Relaxed structures: In3Al3P4As2

One point defect at a time was put into In3Al3P4As2: P vacancy (site 3 of 4); Al-on-In antisite (next to 4 P). The perfect cell has 36 atoms. Its lattice was held, and the atoms relaxed.

In3Al3P4As2 (Cm), relaxed in PBEsol (VASP):
{"group": "Cm", "cell": {"a": 15.031, "b": 4.055, "c": 9.66, "beta": 105.82}, "sites": [["Al", "2a", 0.0521, 0, 0.6061], ["Al", "2a", 0.1096, 0, 0.2231], ["Al", "2a", 0.4484, 0, 0.8954], ["As", "2a", 0.1432, 0.5, 0.6753], ["As", "2a", 0.4367, 0.5, 0.7448], ["In", "2a", 0.2202, 0.5, 0.9519], ["In", "2a", 0.2758, 0.5, 0.5493], ["In", "2a", 0.3932, 0, 0.2756], ["P", "2a", 0.0918, 0.5, 0.0813], ["P", "2a", 0.2588, 0, 0.3874], ["P", "2a", 0.325, 0, 0.0066], ["P", "2a", 0.4953, 0.5, 0.3531]]}

A neutral P vacancy (site 3 of 4) in In3Al3P4As2 (Cm), 36-atom cell, spin-polarized, relaxed in PBEsol (VASP):
35
Lattice="2.6191 0 -9.2978 -7.5155 6.0832 0.0121 7.5155 6.0832 -0.0121" pbc="T T T"
P -0.028 6.087 -9.237
P 7.488 8.107 -9.25
P 7.46 4.055 -9.053
P 3.81 2 -8.563
P 3.81 6.111 -8.563
P 3.805 10.139 -8.502
Al 3.522 4.055 -7.376
Al -3.864 6.067 -7.171
Al 3.652 8.127 -7.183
In 0.26 2.009 -6.734
In 0.26 6.102 -6.734
In -0.026 10.139 -6.447
P 1.601 4.055 -6.016
P 9.072 6.049 -5.994
P 1.557 8.145 -5.981
P -2.037 6.152 -5.655
P 5.478 8.042 -5.667
In 5.468 5.776 -4.397
In -2.047 8.418 -4.385
In -2.176 4.055 -4.189
Al 1.838 4.055 -3.648
Al -5.659 6.11 -3.624
Al 1.856 8.084 -3.636
As 3.125 2.067 -3.1
As 3.125 6.044 -3.1
As 3.023 10.139 -3.021
As -0.265 4.055 -2.377
As 7.24 6.049 -2.376
As -0.275 8.145 -2.364
Al -0.516 2.02 -0.997
Al -0.516 6.091 -0.997
Al -0.516 10.139 -0.881
In 3.477 6.055 -0.504
In -4.038 8.14 -0.492
In -4.078 4.055 -0.438

A neutral Al-on-In antisite (next to 4 P) in In3Al3P4As2 (Cm), 36-atom cell, relaxed in PBEsol (VASP):
36
Lattice="2.6191 0 -9.2978 -7.5155 6.0832 0.0121 7.5155 6.0832 -0.0121" pbc="T T T"
P -0.028 6.083 -9.234
P 7.488 8.111 -9.246
P 7.502 4.055 -9.105
P 3.782 2.02 -8.537
P 3.782 6.091 -8.537
P 3.79 10.139 -8.545
Al 3.717 4.055 -7.224
Al -3.865 6.068 -7.205
Al 3.65 8.126 -7.217
In 0.292 2.008 -6.733
In 0.292 6.102 -6.733
Al 0.291 10.139 -6.733
P 9.06 5.978 -6.058
P 1.636 4.055 -6.021
P 1.545 8.216 -6.046
P 5.614 4.055 -5.769
P -2.034 6.08 -5.693
P 5.482 8.114 -5.705
In -2.188 4.055 -4.18
In 5.349 6.064 -4.221
In -2.167 8.13 -4.209
Al 1.82 4.055 -3.667
Al -5.71 6.071 -3.669
Al 1.805 8.123 -3.681
As 3.017 2.027 -3.034
As 3.017 6.084 -3.034
As 3.005 10.139 -3.02
As -0.277 4.055 -2.371
As 7.229 6.076 -2.374
As -0.287 8.118 -2.362
Al -0.502 2.028 -0.97
Al -0.502 6.083 -0.97
Al -0.523 10.139 -0.941
In -4.078 4.055 -0.44
In 3.446 6.072 -0.44
In -4.069 8.122 -0.428
